Relaxed structures: Nb3Ir

In Nb3Ir, one Ir atom in 8 was replaced by Mg, Sn or Sb. All runs used one cell of 32 atoms, in which the atoms and the lattice relaxed.

Nb3Ir (Pm-3n), relaxed in HISS:
{"group": "Pm-3n", "cell": {"a": 5.12}, "sites": [["Ir", "2a", 0, 0, 0], ["Nb", "6c", 0, 0.5, 0.25]]}

Mg substituting for Ir in Nb3Ir (Pm-3n), 1 in 8, relaxed in r2SCAN:
{"group": "Im-3", "cell": {"a": 10.324}, "sites": [["Ir", "6b", 0, 0, 0.5], ["Ir", "8c", 0.25, 0.25, 0.25], ["Mg", "2a", 0, 0, 0], ["Nb", "24g", 0, 0.2509, 0.3756], ["Nb", "24g", 0, 0.2531, 0.1272]]}

Mg substituting for Ir in Nb3Ir (Pm-3n), 1 in 8, relaxed in PBEsol:
{"group": "Im-3", "cell": {"a": 10.248}, "sites": [["Ir", "6b", 0, 0, 0.5], ["Ir", "8c", 0.25, 0.25, 0.25], ["Mg", "2a", 0, 0, 0], ["Nb", "24g", 0, 0.2508, 0.3754], ["Nb", "24g", 0, 0.2535, 0.1271]]}

Mg substituting for Ir in Nb3Ir (Pm-3n), 1 in 8, relaxed in r2SCAN+SOC:
{"group": "Im-3", "cell": {"a": 10.324}, "sites": [["Ir", "6b", 0, 0, 0.5], ["Ir", "8c", 0.25, 0.25, 0.25], ["Mg", "2a", 0, 0, 0], ["Nb", "24g", 0, 0.2508, 0.3755], ["Nb", "24g", 0, 0.2533, 0.1271]]}

Mg substituting for Ir in Nb3Ir (Pm-3n), 1 in 8, relaxed in HSE06:
{"group": "Im-3", "cell": {"a": 10.28}, "sites": [["Ir", "6b", 0, 0, 0.5], ["Ir", "8c", 0.25, 0.25, 0.25], ["Mg", "2a", 0, 0, 0], ["Nb", "24g", 0, 0.251, 0.3758], ["Nb", "24g", 0, 0.2529, 0.1272]]}

Mg substituting for Ir in Nb3Ir (Pm-3n), 1 in 8, relaxed in HISS:
{"group": "Im-3", "cell": {"a": 10.266}, "sites": [["Ir", "6b", 0, 0, 0.5], ["Ir", "8c", 0.25, 0.25, 0.25], ["Mg", "2a", 0, 0, 0], ["Nb", "24g", 0, 0.2508, 0.3758], ["Nb", "24g", 0, 0.2532, 0.1273]]}

Sn substituting for Ir in Nb3Ir (Pm-3n), 1 in 8, relaxed in r2SCAN:
{"group": "Im-3", "cell": {"a": 10.333}, "sites": [["Ir", "6b", 0, 0, 0.5], ["Ir", "8c", 0.25, 0.25, 0.25], ["Nb", "24g", 0, 0.2509, 0.3761], ["Nb", "24g", 0, 0.253, 0.1281], ["Sn", "2a", 0, 0, 0]]}

Sn substituting for Ir in Nb3Ir (Pm-3n), 1 in 8, relaxed in PBEsol:
{"group": "Im-3", "cell": {"a": 10.257}, "sites": [["Ir", "6b", 0, 0, 0.5], ["Ir", "8c", 0.25, 0.25, 0.25], ["Nb", "24g", 0, 0.2509, 0.3758], ["Nb", "24g", 0, 0.2536, 0.128], ["Sn", "2a", 0, 0, 0]]}

Sn substituting for Ir in Nb3Ir (Pm-3n), 1 in 8, relaxed in r2SCAN+SOC:
{"group": "Im-3", "cell": {"a": 10.334}, "sites": [["Ir", "6b", 0, 0, 0.5], ["Ir", "8c", 0.25, 0.25, 0.25], ["Nb", "24g", 0, 0.2509, 0.3761], ["Nb", "24g", 0, 0.2531, 0.1281], ["Sn", "2a", 0, 0, 0]]}

Sn substituting for Ir in Nb3Ir (Pm-3n), 1 in 8, relaxed in HSE06:
{"group": "Im-3", "cell": {"a": 10.289}, "sites": [["Ir", "6b", 0, 0, 0.5], ["Ir", "8c", 0.25, 0.25, 0.25], ["Nb", "24g", 0, 0.2511, 0.3764], ["Nb", "24g", 0, 0.2521, 0.1283], ["Sn", "2a", 0, 0, 0]]}

Sn substituting for Ir in Nb3Ir (Pm-3n), 1 in 8, relaxed in HISS:
{"group": "Im-3", "cell": {"a": 10.274}, "sites": [["Ir", "6b", 0, 0, 0.5], ["Ir", "8c", 0.25, 0.25, 0.25], ["Nb", "24g", 0, 0.251, 0.3767], ["Nb", "24g", 0, 0.2522, 0.1284], ["Sn", "2a", 0, 0, 0]]}

Sb substituting for Ir in Nb3Ir (Pm-3n), 1 in 8, relaxed in r2SCAN:
{"group": "Im-3", "cell": {"a": 10.33}, "sites": [["Ir", "6b", 0, 0, 0.5], ["Ir", "8c", 0.25, 0.25, 0.25], ["Nb", "24g", 0, 0.2511, 0.3765], ["Nb", "24g", 0, 0.2516, 0.1285], ["Sb", "2a", 0, 0, 0]]}

Sb substituting for Ir in Nb3Ir (Pm-3n), 1 in 8, relaxed in PBEsol:
{"group": "Im-3", "cell": {"a": 10.254}, "sites": [["Ir", "6b", 0, 0, 0.5], ["Ir", "8c", 0.25, 0.25, 0.25], ["Nb", "24g", 0, 0.2511, 0.3762], ["Nb", "24g", 0, 0.2523, 0.1282], ["Sb", "2a", 0, 0, 0]]}

Sb substituting for Ir in Nb3Ir (Pm-3n), 1 in 8, relaxed in r2SCAN+SOC:
{"group": "Im-3", "cell": {"a": 10.33}, "sites": [["Ir", "6b", 0, 0, 0.5], ["Ir", "8c", 0.25, 0.25, 0.25], ["Nb", "24g", 0, 0.2511, 0.3765], ["Nb", "24g", 0, 0.2518, 0.1284], ["Sb", "2a", 0, 0, 0]]}

Sb substituting for Ir in Nb3Ir (Pm-3n), 1 in 8, relaxed in HSE06:
{"group": "Im-3", "cell": {"a": 10.285}, "sites": [["Ir", "6b", 0, 0, 0.5], ["Ir", "8c", 0.25, 0.25, 0.25], ["Nb", "24g", 0, 0.2503, 0.1288], ["Nb", "24g", 0, 0.2512, 0.3769], ["Sb", "2a", 0, 0, 0]]}

Sb substituting for Ir in Nb3Ir (Pm-3n), 1 in 8, relaxed in HISS:
{"group": "Im-3", "cell": {"a": 10.268}, "sites": [["Ir", "6b", 0, 0, 0.5], ["Ir", "8c", 0.25, 0.25, 0.25], ["Nb", "24g", 0, 0.2503, 0.1289], ["Nb", "24g", 0, 0.2511, 0.3771], ["Sb", "2a", 0, 0, 0]]}
